Relaxed structures: PtNi3

One point defect at a time was put into PtNi3: Ni vacancy (site 2 of 3); Ni-on-Pt antisite; H interstitial. The perfect cell has 32 atoms. Its lattice was held, and the atoms relaxed.

PtNi3 (Cmmm), spin-polarized, relaxed in r2SCAN:
{"group": "Cmmm", "cell": {"a": 5.129, "b": 10.319, "c": 3.593}, "sites": [["Ni", "4e", 0.25, 0.25, 0], ["Ni", "4g", 0.2365, 0, 0], ["Ni", "4j", 0, 0.1215, 0.5], ["Pt", "4j", 0, 0.3712, 0.5]]}

PtNi3 (Cmmm), spin-polarized, relaxed in PBEsol:
{"group": "Cmmm", "cell": {"a": 5.093, "b": 10.233, "c": 3.584}, "sites": [["Ni", "4e", 0.25, 0.25, 0], ["Ni", "4g", 0.2383, 0, 0], ["Ni", "4j", 0, 0.1217, 0.5], ["Pt", "4j", 0, 0.3713, 0.5]]}

A neutral Ni vacancy (site 2 of 3) in PtNi3 (Cmmm), 32-atom cell, spin-polarized, relaxed in r2SCAN:
{"group": "Fmm2", "cell": {"a": 7.186, "b": 20.637, "c": 10.259}, "sites": [["Ni", "4a", 0, 0, 0.1138], ["Ni", "4a", 0, 0, 0.3804], ["Ni", "4a", 0, 0, 0.6179], ["Ni", "8c", 0, 0.1224, 0.1238], ["Ni", "8c", 0, 0.1243, 0.3761], ["Ni", "8c", 0, 0.1247, 0.8738], ["Ni", "8c", 0, 0.1251, 0.6271], ["Ni", "8c", 0, 0.2488, 0.3692], ["Ni", "8c", 0, 0.2498, 0.1323], ["Ni", "16e", 0.2493, 0.0601, 0.9984], ["Ni", "16e", 0.2494, 0.1889, 0.7507], ["Pt", "16e", 0.2473, 0.0635, 0.7506], ["Pt", "16e", 0.2486, 0.1853, 0.0009]]}

A neutral Ni vacancy (site 2 of 3) in PtNi3 (Cmmm), 32-atom cell, spin-polarized, relaxed in PBEsol:
{"group": "Fmm2", "cell": {"a": 7.168, "b": 20.465, "c": 10.185}, "sites": [["Ni", "4a", 0, 0, 0.1162], ["Ni", "4a", 0, 0, 0.3787], ["Ni", "4a", 0, 0, 0.6164], ["Ni", "8c", 0, 0.1235, 0.1251], ["Ni", "8c", 0, 0.1243, 0.3751], ["Ni", "8c", 0, 0.1245, 0.875], ["Ni", "8c", 0, 0.1248, 0.6258], ["Ni", "8c", 0, 0.2491, 0.37], ["Ni", "8c", 0, 0.2499, 0.1315], ["Ni", "16e", 0.2484, 0.0602, 0.9986], ["Ni", "16e", 0.2493, 0.1887, 0.7506], ["Pt", "16e", 0.2461, 0.0635, 0.7507], ["Pt", "16e", 0.2488, 0.1852, 0.0007]]}

A neutral Ni-on-Pt antisite in PtNi3 (Cmmm), 32-atom cell, spin-polarized, relaxed in r2SCAN:
{"group": "Fmm2", "cell": {"a": 7.186, "b": 10.259, "c": 20.637}, "sites": [["Ni", "4a", 0, 0, 0.1886], ["Ni", "4a", 0, 0, 0.3132], ["Ni", "4a", 0, 0, 0.4369], ["Ni", "4a", 0, 0, 0.6894], ["Ni", "4a", 0, 0, 0.8117], ["Ni", "8c", 0, 0.2475, 0.4391], ["Ni", "8c", 0, 0.2499, 0.56], ["Ni", "16e", 0.2456, 0.123, 0.3767], ["Ni", "16e", 0.2477, 0.1305, 0.4985], ["Ni", "16e", 0.2493, 0.125, 0.6242], ["Ni", "16e", 0.2496, 0.1183, 0.2507], ["Pt", "4a", 0, 0, 0.0644], ["Pt", "4a", 0, 0, 0.5605], ["Pt", "4a", 0, 0, 0.9352], ["Pt", "8c", 0, 0.2479, 0.3152], ["Pt", "8c", 0, 0.248, 0.6856]]}

A neutral Ni-on-Pt antisite in PtNi3 (Cmmm), 32-atom cell, spin-polarized, relaxed in PBEsol:
{"group": "Fmm2", "cell": {"a": 7.168, "b": 10.185, "c": 20.465}, "sites": [["Ni", "4a", 0, 0, 0.1893], ["Ni", "4a", 0, 0, 0.3136], ["Ni", "4a", 0, 0, 0.4365], ["Ni", "4a", 0, 0, 0.6885], ["Ni", "4a", 0, 0, 0.8111], ["Ni", "8c", 0, 0.2467, 0.4391], ["Ni", "8c", 0, 0.2499, 0.5602], ["Ni", "16e", 0.2453, 0.1232, 0.3765], ["Ni", "16e", 0.248, 0.1297, 0.4986], ["Ni", "16e", 0.249, 0.1249, 0.6243], ["Ni", "16e", 0.2493, 0.1192, 0.2506], ["Pt", "4a", 0, 0, 0.064], ["Pt", "4a", 0, 0, 0.561], ["Pt", "4a", 0, 0, 0.9354], ["Pt", "8c", 0, 0.2494, 0.8152], ["Pt", "8c", 0, 0.2499, 0.1857]]}

A neutral H interstitial in PtNi3 (Cmmm), 32-atom cell, spin-polarized, relaxed in r2SCAN:
{"group": "Fmm2", "cell": {"a": 7.186, "b": 10.259, "c": 20.637}, "sites": [["H", "4a", 0, 0, 0.6883], ["Ni", "8b", 0.25, 0.25, 0.1895], ["Ni", "8b", 0.25, 0.25, 0.311], ["Ni", "8c", 0, 0.118, 0.4997], ["Ni", "8c", 0, 0.1181, 0.9996], ["Ni", "8c", 0, 0.1249, 0.8754], ["Ni", "8c", 0, 0.1252, 0.3754], ["Ni", "8c", 0, 0.1255, 0.1242], ["Ni", "8c", 0, 0.127, 0.6237], ["Ni", "8c", 0, 0.1317, 0.2505], ["Ni", "8c", 0, 0.1341, 0.7517], ["Ni", "8d", 0.2493, 0, 0.0599], ["Ni", "8d", 0.2499, 0, 0.4393], ["Pt", "8b", 0.25, 0.25, 0.0642], ["Pt", "8b", 0.25, 0.25, 0.4356], ["Pt", "8d", 0.2441, 0, 0.1855], ["Pt", "8d", 0.2494, 0, 0.3151]]}

A neutral H interstitial in PtNi3 (Cmmm), 32-atom cell, spin-polarized, relaxed in PBEsol:
{"group": "Fmm2", "cell": {"a": 7.168, "b": 10.185, "c": 20.465}, "sites": [["H", "4a", 0, 0, 0.6879], ["Ni", "8b", 0.25, 0.25, 0.1892], ["Ni", "8b", 0.25, 0.25, 0.3111], ["Ni", "8c", 0, 0.119, 0.4999], ["Ni", "8c", 0, 0.1192, 0.9996], ["Ni", "8c", 0, 0.1247, 0.8752], ["Ni", "8c", 0, 0.1253, 0.3754], ["Ni", "8c", 0, 0.1262, 0.1241], ["Ni", "8c", 0, 0.1264, 0.6239], ["Ni", "8c", 0, 0.1317, 0.2507], ["Ni", "8c", 0, 0.1322, 0.7514], ["Ni", "8d", 0.2489, 0, 0.0602], ["Ni", "8d", 0.2498, 0, 0.4393], ["Pt", "8b", 0.25, 0.25, 0.0641], ["Pt", "8b", 0.25, 0.25, 0.4356], ["Pt", "8d", 0.2421, 0, 0.1857], ["Pt", "8d", 0.249, 0, 0.3151]]}
